Relaxed structures: La2AlGa

In La2AlGa, a fraction x of the Ga atoms was replaced by Ge. Every composition used one cell of 12 atoms with 3 of these sites, and the atoms and the lattice relaxed.

La2AlGa (C2), relaxed in r2SCAN:
{"group": "C2", "cell": {"a": 4.645, "b": 11.586, "c": 4.284, "beta": 90.01}, "sites": [["Al", "2a", 0, 0.2949, 0], ["Ga", "2b", 0, 0.4253, 0.5], ["La", "2a", 0, 0.9975, 0], ["La", "2b", 0, 0.7167, 0.5]]}

La2AlGa (C2), relaxed in PBEsol:
{"group": "C2", "cell": {"a": 4.488, "b": 11.516, "c": 4.212, "beta": 90.02}, "sites": [["Al", "2a", 0, 0.2954, 0], ["Ga", "2b", 0, 0.4251, 0.5], ["La", "2a", 0, 0.0032, 0], ["La", "2b", 0, 0.7105, 0.5]]}

La2AlGa (C2), relaxed in HSE03:
{"group": "C2", "cell": {"a": 4.623, "b": 11.676, "c": 4.296, "beta": 90.01}, "sites": [["Al", "2a", 0, 0.2949, 0], ["Ga", "2b", 0, 0.425, 0.5], ["La", "2a", 0, 0.9981, 0], ["La", "2b", 0, 0.7163, 0.5]]}

La2AlGa (C2), relaxed in HSE06:
{"group": "C2", "cell": {"a": 4.635, "b": 11.669, "c": 4.299, "beta": 90.01}, "sites": [["Al", "2a", 0, 0.2947, 0], ["Ga", "2b", 0, 0.4251, 0.5], ["La", "2a", 0, 0.9971, 0], ["La", "2b", 0, 0.7174, 0.5]]}

La6Al3Ga2Ge (C2), relaxed in PBEsol:
{"group": "C2", "cell": {"a": 9.48, "b": 11.553, "c": 6.135, "beta": 104.48}, "sites": [["Al", "2b", 0, 0.6276, 0.5], ["Al", "4c", 0.1676, 0.128, 0.8341], ["Ga", "4c", 0.1662, 0.7607, 0.3318], ["Ge", "2a", 0, 0.2596, 0], ["La", "2a", 0, 0.5439, 0], ["La", "2b", 0, 0.3348, 0.5], ["La", "4c", 0.1649, 0.0449, 0.3329], ["La", "4c", 0.1682, 0.8348, 0.8325]]}

La6Al3Ga2Ge (C2), relaxed in HSE03:
{"group": "C2", "cell": {"a": 9.654, "b": 11.752, "c": 6.26, "beta": 104.19}, "sites": [["Al", "2b", 0, 0.627, 0.5], ["Al", "4c", 0.167, 0.128, 0.8334], ["Ga", "4c", 0.1664, 0.76, 0.3329], ["Ge", "2a", 0, 0.2589, 0], ["La", "2a", 0, 0.549, 0], ["La", "2b", 0, 0.3316, 0.5], ["La", "4c", 0.1652, 0.0488, 0.3329], ["La", "4c", 0.1681, 0.8313, 0.8338]]}

La6Al3Ga2Ge (C2), relaxed in HSE06:
{"group": "C2", "cell": {"a": 9.656, "b": 11.761, "c": 6.262, "beta": 104.18}, "sites": [["Al", "2b", 0, 0.627, 0.5], ["Al", "4c", 0.1671, 0.1281, 0.833], ["Ga", "4c", 0.1664, 0.76, 0.3331], ["Ge", "2a", 0, 0.2588, 0], ["La", "2a", 0, 0.5494, 0], ["La", "2b", 0, 0.3313, 0.5], ["La", "4c", 0.1653, 0.0493, 0.3329], ["La", "4c", 0.1679, 0.8308, 0.8341]]}

La6Al3GaGe2 (C2), relaxed in PBEsol:
{"group": "C2", "cell": {"a": 9.428, "b": 11.553, "c": 6.125, "beta": 103.95}, "sites": [["Al", "2a", 0, 0.2936, 0], ["Al", "4c", 0.1656, 0.7929, 0.3331], ["Ga", "2b", 0, 0.929, 0.5], ["Ge", "4c", 0.1671, 0.4278, 0.8341], ["La", "2a", 0, 0.0009, 0], ["La", "2b", 0, 0.2132, 0.5], ["La", "4c", 0.166, 0.5008, 0.3336], ["La", "4c", 0.1681, 0.7115, 0.8339]]}

La6Al3GaGe2 (C2), relaxed in HSE03:
{"group": "C2", "cell": {"a": 9.586, "b": 11.733, "c": 6.238, "beta": 103.75}, "sites": [["Al", "2a", 0, 0.294, 0], ["Al", "4c", 0.1659, 0.7924, 0.3331], ["Ga", "2b", 0, 0.9281, 0.5], ["Ge", "4c", 0.1672, 0.4272, 0.8338], ["La", "2a", 0, 0.9981, 0], ["La", "2b", 0, 0.2165, 0.5], ["La", "4c", 0.1659, 0.4983, 0.3332], ["La", "4c", 0.1681, 0.7151, 0.8333]]}

La2AlGe (C2), relaxed in r2SCAN:
{"group": "C2", "cell": {"a": 4.633, "b": 11.627, "c": 4.171, "beta": 90.02}, "sites": [["Al", "2a", 0, 0.7084, 0], ["Ge", "2b", 0, 0.5708, 0.5], ["La", "2a", 0, 0.0014, 0], ["La", "2b", 0, 0.2851, 0.5]]}

La2AlGe (C2), relaxed in PBEsol:
{"group": "C2", "cell": {"a": 4.523, "b": 11.522, "c": 4.116, "beta": 90.03}, "sites": [["Al", "2a", 0, 0.7084, 0], ["Ge", "2b", 0, 0.5708, 0.5], ["La", "2a", 0, 0.9992, 0], ["La", "2b", 0, 0.2872, 0.5]]}

La2AlGe (C2), relaxed in HSE03:
{"group": "C2", "cell": {"a": 4.612, "b": 11.655, "c": 4.18, "beta": 90.04}, "sites": [["Al", "2a", 0, 0.7087, 0], ["Ge", "2b", 0, 0.5712, 0.5], ["La", "2a", 0, 0.0014, 0], ["La", "2b", 0, 0.2843, 0.5]]}

La2AlGe (C2), relaxed in HSE06:
{"group": "C2", "cell": {"a": 4.613, "b": 11.651, "c": 4.179, "beta": 90.04}, "sites": [["Al", "2a", 0, 0.7088, 0], ["Ge", "2b", 0, 0.5712, 0.5], ["La", "2a", 0, 0.0016, 0], ["La", "2b", 0, 0.2841, 0.5]]}
